Relaxed structures: HfSn2Se6

In HfSn2Se6, one Se atom in 24 was replaced by P, Sb or Te. All runs used one cell of 36 atoms, in which the atoms and the lattice relaxed.

HfSn2Se6 (R-3), relaxed in r2SCAN+D3(BJ):
{"group": "R-3", "cell": {"a": 6.609, "c": 18.823}, "sites": [["Hf", "3a", 0, 0, 0], ["Se", "18f", 0.0007, 0.3351, 0.5833], ["Sn", "6c", 0, 0, 0.3337]]}

HfSn2Se6 (R-3), relaxed in rVV10:
{"group": "R-3", "cell": {"a": 6.786, "c": 18.249}, "sites": [["Hf", "3a", 0, 0, 0], ["Se", "18f", 0.0015, 0.3273, 0.9125], ["Sn", "6c", 0, 0, 0.3338]]}

HfSn2Se6 (R-3), relaxed in r2SCAN+rVV10:
{"group": "R-3", "cell": {"a": 6.611, "c": 18.821}, "sites": [["Hf", "3a", 0, 0, 0], ["Se", "18f", 0.0008, 0.3352, 0.5832], ["Sn", "6c", 0, 0, 0.3337]]}

P substituting for Se in HfSn2Se6 (R-3), 1 in 24, relaxed in r2SCAN+D3(BJ):
36
Lattice="6.664 3.8194 -6.1563 -0.0039 7.6269 6.1413 6.6556 -3.8194 6.1459" pbc="T T T"
Se 7.744 1.901 -1.57
Se 4.445 3.826 -1.531
Se 7.758 5.703 -1.523
Sn 3.326 1.913 0.035
Sn 9.974 1.913 -0.006
Sn 6.663 3.8 0.034
Sn 6.663 7.642 -0.023
Hf 3.444 5.73 0.089
Se 2.188 -0.008 1.538
Se 12.245 1.945 1.483
Se 2.226 3.825 1.546
Se 8.861 7.637 1.533
Se 5.59 9.58 1.527
Se 8.866 0.027 1.579
Se 5.58 1.863 1.585
Se 8.877 3.812 1.575
Se 5.581 5.737 1.639
Se 7.805 -1.93 4.534
Se 4.348 0.003 4.541
Se 4.344 3.796 4.535
Se 1.093 5.728 4.534
Se 11.075 3.796 4.592
Se 7.815 5.758 4.565
Se 4.448 7.634 4.59
Se 11.078 7.623 4.572
P 7.805 1.893 4.783
Sn 6.606 0.028 6.044
Sn 6.617 3.774 6.032
Sn 3.305 5.716 6.123
Hf 6.678 7.611 6.099
Hf 3.374 1.901 6.172
Sn 9.996 5.712 6.191
Se 5.576 5.664 7.635
Se 5.469 1.91 7.724
Se 8.882 3.794 7.698
Hf 6.665 3.834 12.179

P substituting for Se in HfSn2Se6 (R-3), 1 in 24, relaxed in rVV10:
36
Lattice="6.8432 3.9478 -5.9937 -0.0006 7.8029 5.933 6.8481 -3.9516 5.9958" pbc="T T T"
Se 7.946 1.895 -1.578
Se 4.563 3.946 -1.592
Se 8.017 5.844 -1.583
Sn 6.86 7.849 -0.091
Sn 10.243 1.951 0.039
Sn 6.856 3.889 0.007
Hf 3.654 5.883 0.033
Sn 3.408 1.965 0.091
Se 12.619 1.993 1.506
Se 2.279 4.023 1.492
Se 9.116 7.795 1.519
Se 5.794 9.846 1.529
Se 2.17 -0.003 1.597
Se 5.781 1.899 1.648
Se 9.137 3.97 1.594
Se 9.039 0.054 1.682
Se 5.718 5.902 1.66
Se 8.037 -2.08 4.345
Se 4.44 -0.013 4.317
Se 4.421 3.853 4.301
Se 1.115 5.894 4.302
Se 11.359 3.866 4.377
Se 8.045 5.942 4.373
Se 4.614 7.822 4.395
Se 11.408 7.782 4.389
P 8.089 1.898 4.592
Sn 6.76 -0.026 5.79
Sn 6.77 3.862 5.762
Hf 6.849 7.776 5.918
Hf 3.5 1.926 5.988
Sn 3.389 5.856 5.961
Sn 10.278 5.832 6.095
Se 5.604 1.931 7.533
Se 9.11 3.76 7.481
Se 5.761 5.784 7.469
Hf 6.842 3.874 11.813

Sb substituting for Se in HfSn2Se6 (R-3), 1 in 24, relaxed in r2SCAN+D3(BJ):
36
Lattice="6.8617 3.8989 -6.2397 0.0389 7.7213 6.2321 6.7739 -3.8018 6.2005" pbc="T T T"
Se 7.859 1.957 -1.513
Se 8.039 5.812 -1.475
Se 4.485 4.005 -1.422
Sn 10.233 1.889 -0.12
Sn 3.13 2.009 -0.136
Sn 6.824 3.919 -0.044
Sn 7.002 7.826 0.038
Hf 6.905 11.6 0.019
Hf 3.792 5.87 0.421
Se 2.22 0.09 1.549
Se 2.234 4.013 1.476
Se 9.021 -0.009 1.626
Se 9.104 3.855 1.613
Se 9.225 7.767 1.588
Se 5.877 9.715 1.587
Se 12.432 1.814 1.653
Se 5.81 1.945 1.673
Se 5.923 5.793 1.755
Sb 8.011 1.984 3.047
Se 7.71 -1.805 4.647
Se 4.403 3.899 4.561
Se 8.065 6.061 4.648
Se 11.515 7.768 4.641
Se 11.361 3.735 4.717
Se 1.155 5.871 4.677
Se 4.443 0.088 4.751
Se 4.633 7.856 4.767
Hf 3.483 2.168 6.127
Sn 6.856 3.955 6.146
Sn 10.41 5.728 6.172
Hf 6.858 7.671 6.188
Sn 3.421 5.862 6.25
Sn 6.512 -0.105 6.522
Se 5.733 5.814 7.73
Se 5.511 1.977 7.801
Se 9.212 3.857 7.826

Te substituting for Se in HfSn2Se6 (R-3), 1 in 24, relaxed in r2SCAN+D3(BJ):
36
Lattice="6.6304 3.8297 -6.2907 0.0131 7.6455 6.2961 6.6523 -3.8272 6.3181" pbc="T T T"
Se 7.735 1.899 -1.582
Se 4.422 3.879 -1.494
Se 7.737 5.733 -1.542
Sn 3.318 1.922 0.009
Sn 9.948 1.902 0.007
Sn 6.654 3.803 0.002
Sn 6.66 7.673 0.003
Hf 3.433 5.731 0.269
Se 8.865 3.839 1.547
Se 2.199 0.014 1.569
Se 8.836 -0.001 1.572
Se 5.533 1.883 1.562
Se 12.166 1.922 1.577
Se 2.189 3.817 1.607
Se 8.856 7.641 1.564
Se 5.555 9.585 1.591
Se 5.618 5.742 1.665
Te 7.83 1.905 4.572
Se 4.396 -0.02 4.714
Se 4.388 3.842 4.709
Se 1.107 5.755 4.72
Se 7.796 5.773 4.738
Se 4.439 7.636 4.725
Se 11.094 7.641 4.749
Se 7.77 -1.954 4.753
Se 11.074 3.783 4.837
Hf 6.643 7.647 6.238
Sn 6.617 -0.02 6.299
Hf 3.37 1.921 6.252
Sn 6.62 3.839 6.288
Sn 3.311 5.745 6.313
Sn 9.987 5.727 6.345
Hf 13.283 7.64 6.306
Se 5.554 5.731 7.849
Se 5.496 1.913 7.866
Se 8.836 3.824 7.919

Te substituting for Se in HfSn2Se6 (R-3), 1 in 24, relaxed in rVV10:
36
Lattice="6.8265 3.9437 -6.0659 0.0171 7.8474 6.0593 6.8494 -3.9372 6.0952" pbc="T T T"
Se 7.95 1.906 -1.579
Se 4.557 4.013 -1.554
Se 8.02 5.878 -1.56
Sn 3.397 1.997 0.047
Sn 6.858 3.896 -0.002
Sn 6.877 7.889 -0.035
Sn 10.236 1.943 0.07
Hf 3.635 5.881 0.207
Se 2.194 0.03 1.615
Se 9.027 -0.001 1.65
Se 5.705 1.902 1.593
Se 12.57 1.968 1.603
Se 2.253 4.018 1.565
Se 9.15 4.001 1.585
Se 9.129 7.813 1.591
Se 5.778 9.869 1.62
Se 5.763 5.905 1.689
Te 8.095 1.957 4.258
Se 4.473 3.923 4.445
Se 8.001 -2.072 4.486
Se 4.464 -0.008 4.464
Se 1.132 5.944 4.461
Se 8.049 5.988 4.5
Se 4.599 7.832 4.483
Se 11.446 7.847 4.525
Se 11.39 3.883 4.565
Sn 6.781 -0.039 6.004
Hf 3.51 2.001 6.025
Sn 6.79 3.95 6.033
Hf 6.807 7.819 5.963
Hf 13.662 7.85 6.049
Sn 3.393 5.909 6.132
Sn 10.31 5.859 6.193
Se 5.632 1.953 7.648
Se 9.111 3.819 7.664
Se 5.748 5.896 7.653

Te substituting for Se in HfSn2Se6 (R-3), 1 in 24, relaxed in r2SCAN+rVV10:
36
Lattice="6.6316 3.8303 -6.293 0.0131 7.6468 6.2984 6.6536 -3.8278 6.3204" pbc="T T T"
Se 7.736 1.899 -1.584
Se 4.423 3.881 -1.496
Se 7.738 5.733 -1.544
Sn 3.319 1.922 0.009
Sn 9.949 1.902 0.008
Sn 6.655 3.803 0.003
Sn 6.662 7.675 0.003
Hf 3.435 5.732 0.27
Se 8.867 3.84 1.55
Se 2.198 0.014 1.57
Se 8.837 -0.001 1.574
Se 5.534 1.882 1.565
Se 12.169 1.922 1.579
Se 2.19 3.818 1.609
Se 8.858 7.642 1.566
Se 5.557 9.588 1.593
Se 5.618 5.742 1.668
Te 7.832 1.905 4.572
Se 4.397 -0.019 4.713
Se 4.389 3.843 4.709
Se 1.108 5.756 4.719
Se 7.798 5.774 4.739
Se 4.441 7.637 4.725
Se 11.096 7.642 4.749
Se 7.771 -1.954 4.752
Se 11.076 3.782 4.837
Hf 6.644 7.648 6.24
Sn 6.618 -0.02 6.302
Hf 3.371 1.922 6.252
Sn 6.621 3.84 6.292
Sn 3.311 5.746 6.317
Sn 9.989 5.728 6.348
Hf 13.286 7.641 6.304
Se 5.496 1.913 7.871
Se 8.838 3.824 7.924
Se 5.555 5.732 7.854
